Relaxed structures: CaY2AlO

In CaY2AlO, a fraction x of the Al atoms was replaced by Ga. Every composition used one cell of 10 atoms with 2 of these sites, and the atoms and the lattice relaxed.

CaY2AlO (P4/mmm), relaxed in PBEsol (our DFT code):
{"group": "P4/mmm", "cell": {"a": 4.702, "c": 4.678}, "sites": [["Al", "1c", 0.5, 0.5, 0], ["Ca", "1a", 0, 0, 0], ["O", "1b", 0, 0, 0.5], ["Y", "2e", 0, 0.5, 0.5]]}

CaY2AlO (P4/mmm), relaxed in mBEEF (VASP):
{"group": "P4/mmm", "cell": {"a": 4.759, "c": 4.77}, "sites": [["Al", "1c", 0.5, 0.5, 0], ["Ca", "1a", 0, 0, 0], ["O", "1b", 0, 0, 0.5], ["Y", "2e", 0, 0.5, 0.5]]}

CaY2AlO (P4/mmm), relaxed in HSE06 (our DFT code):
{"group": "P4/mmm", "cell": {"a": 4.745, "c": 4.72}, "sites": [["Al", "1c", 0.5, 0.5, 0], ["Ca", "1a", 0, 0, 0], ["O", "1b", 0, 0, 0.5], ["Y", "2e", 0, 0.5, 0.5]]}

CaY2AlO (P4/mmm), relaxed in HISS (our DFT code):
{"group": "P4/mmm", "cell": {"a": 4.746, "c": 4.709}, "sites": [["Al", "1c", 0.5, 0.5, 0], ["Ca", "1a", 0, 0, 0], ["O", "1b", 0, 0, 0.5], ["Y", "2e", 0, 0.5, 0.5]]}

Ca2Y4AlGaO2 (I4/mmm), relaxed in PBEsol (our DFT code):
{"group": "I4/mmm", "cell": {"a": 6.626, "c": 9.311}, "sites": [["Al", "2b", 0, 0, 0.5], ["Ca", "4c", 0, 0.5, 0], ["Ga", "2a", 0, 0, 0], ["O", "4d", 0, 0.5, 0.25], ["Y", "8f", 0.25, 0.25, 0.25]]}

Ca2Y4AlGaO2 (I4/mmm), relaxed in mBEEF (VASP):
{"group": "I4/mmm", "cell": {"a": 6.706, "c": 9.5}, "sites": [["Al", "2b", 0, 0, 0.5], ["Ca", "4c", 0, 0.5, 0], ["Ga", "2a", 0, 0, 0], ["O", "4d", 0, 0.5, 0.25], ["Y", "8f", 0.25, 0.25, 0.25]]}

Ca2Y4AlGaO2 (I4/mmm), relaxed in HSE06 (our DFT code):
{"group": "I4/mmm", "cell": {"a": 6.689, "c": 9.401}, "sites": [["Al", "2b", 0, 0, 0.5], ["Ca", "4c", 0, 0.5, 0], ["Ga", "2a", 0, 0, 0], ["O", "4d", 0, 0.5, 0.25], ["Y", "8f", 0.25, 0.25, 0.25]]}

Ca2Y4AlGaO2 (I4/mmm), relaxed in HISS (our DFT code):
{"group": "I4/mmm", "cell": {"a": 6.689, "c": 9.375}, "sites": [["Al", "2b", 0, 0, 0.5], ["Ca", "4c", 0, 0.5, 0], ["Ga", "2a", 0, 0, 0], ["O", "4d", 0, 0.5, 0.25], ["Y", "8f", 0.25, 0.25, 0.25]]}

Ca2Y4AlGaO2 (I4/mmm), relaxed in LDA (SIESTA):
{"group": "I4/mmm", "cell": {"a": 6.576, "c": 9.214}, "sites": [["Al", "2b", 0, 0, 0.5], ["Ca", "4c", 0, 0.5, 0], ["Ga", "2a", 0, 0, 0], ["O", "4d", 0, 0.5, 0.25], ["Y", "8f", 0.25, 0.25, 0.25]]}

CaY2GaO (P4/mmm), relaxed in PBEsol (our DFT code):
{"group": "P4/mmm", "cell": {"a": 4.667, "c": 4.633}, "sites": [["Ca", "1a", 0, 0, 0], ["Ga", "1c", 0.5, 0.5, 0], ["O", "1b", 0, 0, 0.5], ["Y", "2e", 0, 0.5, 0.5]]}

CaY2GaO (P4/mmm), relaxed in mBEEF (VASP):
{"group": "P4/mmm", "cell": {"a": 4.725, "c": 4.73}, "sites": [["Ca", "1a", 0, 0, 0], ["Ga", "1c", 0.5, 0.5, 0], ["O", "1b", 0, 0, 0.5], ["Y", "2e", 0, 0.5, 0.5]]}

CaY2GaO (P4/mmm), relaxed in HSE06 (our DFT code):
{"group": "P4/mmm", "cell": {"a": 4.713, "c": 4.682}, "sites": [["Ca", "1a", 0, 0, 0], ["Ga", "1c", 0.5, 0.5, 0], ["O", "1b", 0, 0, 0.5], ["Y", "2e", 0, 0.5, 0.5]]}
